Relaxed structures: In2Se5

Films of In2Se5 with (100) faces were cut to different thicknesses. Each has the bulk's composition, and bare surfaces. The in-plane lattice was held at the bulk's, and all atoms relaxed.

The (100) surface of In2Se5 (I4/m), 3.6 Å film, relaxed in r2SCAN (VASP):
7
Lattice="7.4653 0 0 0 7.0462 0 0 0 15.7729" pbc="T T F"
Se 6.118 0 6.403
Se 1.479 3.523 6.85
In 0 1.583 7.886
Se 3.733 3.523 7.886
In 0 5.464 7.886
Se 5.986 3.523 8.923
Se 1.347 0 9.37

The (100) surface of In2Se5 (I4/m), 3.6 Å film, relaxed in PBEsol (VASP):
7
Lattice="7.3043 0 0 0 6.979 0 0 0 15.7729" pbc="T T F"
Se 5.8 0 6.553
Se 1.431 3.489 6.775
In 0 1.572 7.886
Se 3.652 3.489 7.886
In 0 5.407 7.886
Se 5.873 3.489 8.998
Se 1.505 0 9.22

The (100) surface of In2Se5 (I4/m), 7.3 Å film, relaxed in r2SCAN (VASP):
14
Lattice="7.4653 0 0 0 7.0462 0 0 0 19.4186" pbc="T T F"
Se 6.237 0 6.225
Se 1.429 3.523 6.574
In 7.291 1.741 7.743
In 7.291 5.305 7.743
Se 3.456 3.523 8.105
Se 1.335 0 9.194
Se 6.091 3.523 9.208
Se 5.107 0 10.211
Se 2.398 3.523 10.225
Se 0.277 0 11.314
In 3.907 1.782 11.676
In 3.907 5.264 11.676
Se 2.304 0 12.845
Se 4.961 3.523 13.194

The (100) surface of In2Se5 (I4/m), 7.3 Å film, relaxed in PBEsol (VASP):
14
Lattice="7.3043 0 0 0 6.979 0 0 0 19.4186" pbc="T T F"
Se 6.003 0 6.284
Se 1.427 3.489 6.556
In 7.168 1.729 7.728
In 7.168 5.25 7.728
Se 3.505 3.489 8.165
Se 1.348 0 9.204
Se 5.967 3.489 9.26
Se 4.989 0 10.159
Se 2.304 3.489 10.214
Se 0.148 0 11.254
In 3.788 1.761 11.691
In 3.788 5.218 11.691
Se 2.225 0 12.862
Se 4.953 3.489 13.134

The (100) surface of In2Se5 (I4/m), 10.9 Å film, relaxed in r2SCAN (VASP):
21
Lattice="7.4653 0 0 0 7.0462 0 0 0 23.0644" pbc="T T F"
Se 6.1 0 6.288
Se 1.356 3.523 6.597
In 7.27 1.696 7.787
In 7.27 5.35 7.787
Se 3.368 3.523 8.076
Se 1.298 0 9.193
Se 6.048 3.523 9.237
Se 5.157 0 10.173
Se 2.295 3.523 10.207
Se 0 0 11.532
In 3.733 1.705 11.532
In 3.733 5.341 11.532
Se 2.308 0 12.891
Se 5.171 3.523 12.857
Se 1.417 3.523 13.827
Se 6.167 0 13.872
Se 4.098 3.523 14.988
In 0.195 1.696 15.277
In 0.195 5.35 15.277
Se 6.109 3.523 16.468
Se 1.365 0 16.776

The (100) surface of In2Se5 (I4/m), 10.9 Å film, relaxed in PBEsol (VASP):
21
Lattice="7.3043 0 0 0 6.979 0 0 0 23.0644" pbc="T T F"
Se 5.906 0 6.393
Se 1.327 3.489 6.637
In 7.136 1.68 7.854
In 7.136 5.299 7.854
Se 3.378 3.489 8.153
Se 1.345 0 9.247
Se 5.899 3.489 9.349
Se 5.05 0 10.123
Se 2.194 3.489 10.228
Se 0 0 11.532
In 3.652 1.684 11.532
In 3.652 5.295 11.532
Se 5.11 3.489 12.836
Se 2.254 0 12.942
Se 1.405 3.489 13.715
Se 5.96 0 13.817
Se 3.927 3.489 14.912
In 0.168 1.68 15.21
In 0.168 5.299 15.21
Se 5.978 3.489 16.427
Se 1.399 0 16.672
